Relaxed structures: SnSi8C

One point defect at a time was put into SnSi8C: Si vacancy (site 1 of 8); Si vacancy (site 7 of 8). The perfect cell has 30 atoms. Its lattice was held, and the atoms relaxed.

SnSi8C (Cm), relaxed in r2SCAN:
{"group": "Cm", "cell": {"a": 6.554, "b": 3.784, "c": 15.82, "beta": 97.94}, "sites": [["C", "2a", 0.0517, 0, 0.1548], ["Si", "2a", 0.0922, 0, 0.2766], ["Si", "2a", 0.1573, 0.5, 0.9708], ["Si", "2a", 0.2068, 0.5, 0.1207], ["Si", "2a", 0.2565, 0, 0.7707], ["Si", "2a", 0.3068, 0, 0.9195], ["Si", "2a", 0.3438, 0.5, 0.5312], ["Si", "2a", 0.4432, 0, 0.3297], ["Si", "2a", 0.4933, 0, 0.4799], ["Sn", "2a", 0.3983, 0.5, 0.6961]]}

SnSi8C (Cm), relaxed in PBEsol:
{"group": "Cm", "cell": {"a": 6.516, "b": 3.762, "c": 15.814, "beta": 97.89}, "sites": [["C", "2a", 0.0513, 0, 0.1541], ["Si", "2a", 0.0919, 0, 0.2759], ["Si", "2a", 0.1576, 0.5, 0.9726], ["Si", "2a", 0.2076, 0.5, 0.1222], ["Si", "2a", 0.2574, 0, 0.772], ["Si", "2a", 0.307, 0, 0.9207], ["Si", "2a", 0.3433, 0.5, 0.5303], ["Si", "2a", 0.4429, 0, 0.329], ["Si", "2a", 0.4928, 0, 0.4786], ["Sn", "2a", 0.3982, 0.5, 0.6945]]}

A neutral Si vacancy (site 1 of 8) in SnSi8C (Cm), 30-atom cell, relaxed in r2SCAN:
29
Lattice="-5.6757 -3.2769 0 5.6757 -3.2769 0 1.8919 1.0923 15.6689" pbc="T T T"
Si -1.89 -1.091 0.294
Si 0 -4.372 0.433
Si 1.89 -1.091 0.433
Si -3.747 -2.164 1.188
Si -0.034 -2.17 1.188
Si 3.78 -2.222 1.188
Si -3.772 -2.178 3.535
Si -0.001 -2.196 3.534
Si 3.773 -2.18 3.534
Sn -0.004 -0.002 4.74
Sn -1.892 -3.273 4.789
Sn 1.895 -3.279 4.789
Si -0.004 -0.002 7.335
Si -1.893 -3.275 7.402
Si 1.893 -3.279 7.402
Si -0.001 -4.395 8.197
Si -1.872 -1.081 8.206
Si 1.869 -1.081 8.197
Si -0.002 -4.388 10.579
Si -1.874 -1.082 10.592
Si 1.874 -1.085 10.579
Si -3.766 -2.175 11.468
Si 0.001 -2.213 11.472
Si 3.76 -2.169 11.472
C 0.004 -2.919 13.177
C -3.141 -1.814 13.167
C 3.15 -1.814 13.177
Si -1.887 -3.277 13.732
Si 1.894 -3.273 13.732

A neutral Si vacancy (site 1 of 8) in SnSi8C (Cm), 30-atom cell, relaxed in PBEsol:
29
Lattice="-5.6427 -3.2578 0 5.6427 -3.2578 0 1.8809 1.0859 15.6646" pbc="T T T"
Si -1.874 -1.082 0.093
Si 0.002 -4.346 0.447
Si 1.88 -1.083 0.447
Si 3.759 -2.26 1.155
Si -3.675 -2.122 1.154
Si -0.078 -2.131 1.155
Si -3.739 -2.159 3.496
Si -0.006 -2.185 3.496
Si 3.747 -2.17 3.496
Sn 0.003 0.001 4.744
Sn -1.88 -3.259 4.808
Sn 1.88 -3.257 4.808
Si -0.004 -0.002 7.334
Si -1.883 -3.258 7.416
Si 1.88 -3.26 7.416
Si -0.002 -4.375 8.219
Si -1.859 -1.073 8.225
Si 1.853 -1.072 8.219
Si -0.003 -4.356 10.599
Si -1.871 -1.08 10.611
Si 1.869 -1.082 10.599
Si -3.754 -2.167 11.499
Si 0 -2.19 11.502
Si 3.746 -2.163 11.502
C 0.002 -2.93 13.19
C -3.103 -1.792 13.183
C 3.106 -1.791 13.19
Si -1.879 -3.258 13.735
Si 1.882 -3.256 13.735

A neutral Si vacancy (site 7 of 8) in SnSi8C (Cm), 30-atom cell, relaxed in r2SCAN:
29
Lattice="-5.6757 -3.2769 0 5.6757 -3.2769 0 1.8919 1.0923 15.6689" pbc="T T T"
Si 0.002 -4.368 0.213
Si 3.782 -4.368 0.352
Si 1.892 -1.095 0.352
Si 1.858 -5.447 1.107
Si -0.004 -2.222 1.107
Si 3.82 -2.164 1.108
Si -3.785 -2.196 3.453
Si -0.01 -2.18 3.453
Si 3.796 -2.178 3.454
Sn -1.888 -3.279 4.708
Sn 1.888 -3.279 4.659
Sn 5.676 -3.273 4.708
Si -1.891 -3.279 7.321
Si 1.888 -3.279 7.254
Si 5.675 -3.275 7.321
Si 0.019 -4.358 8.125
Si 3.761 -4.358 8.116
Si 1.89 -1.118 8.116
Si 0.018 -4.359 10.511
Si 3.766 -4.362 10.498
Si 1.89 -1.111 10.498
Si -3.783 -2.213 11.391
Si -0.024 -2.17 11.391
Si 3.801 -2.175 11.387
C -0.634 -1.814 13.096
C 4.426 -1.814 13.086
C 1.895 0.358 13.096
Si -1.89 -3.273 13.651
Si 0.005 0 13.651

A neutral Si vacancy (site 7 of 8) in SnSi8C (Cm), 30-atom cell, relaxed in PBEsol:
29
Lattice="-5.6427 -3.2578 0 5.6427 -3.2578 0 1.8809 1.0859 15.6646" pbc="T T T"
Si 0.008 -4.339 0.012
Si 3.761 -4.341 0.366
Si 1.883 -1.088 0.366
Si 1.803 -5.388 1.075
Si -0.003 -2.26 1.075
Si 3.849 -2.122 1.073
Si -3.767 -2.185 3.415
Si -0.014 -2.17 3.415
Si 3.785 -2.158 3.415
Sn -1.881 -3.257 4.727
Sn 1.884 -3.256 4.663
Sn 0.001 -0.001 4.727
Si -1.882 -3.26 7.336
Si 1.877 -3.26 7.253
Si 5.641 -3.258 7.336
Si 0.022 -4.331 8.144
Si 3.734 -4.33 8.138
Si 1.878 -1.117 8.138
Si 0.009 -4.338 10.53
Si 3.749 -4.34 10.519
Si 1.878 -1.098 10.519
Si -3.762 -2.19 11.421
Si -0.016 -2.163 11.421
Si 3.77 -2.167 11.418
C -0.656 -1.791 13.109
C 4.42 -1.792 13.102
C 1.882 0.328 13.109
Si -1.88 -3.256 13.654
Si 0.002 0 13.654
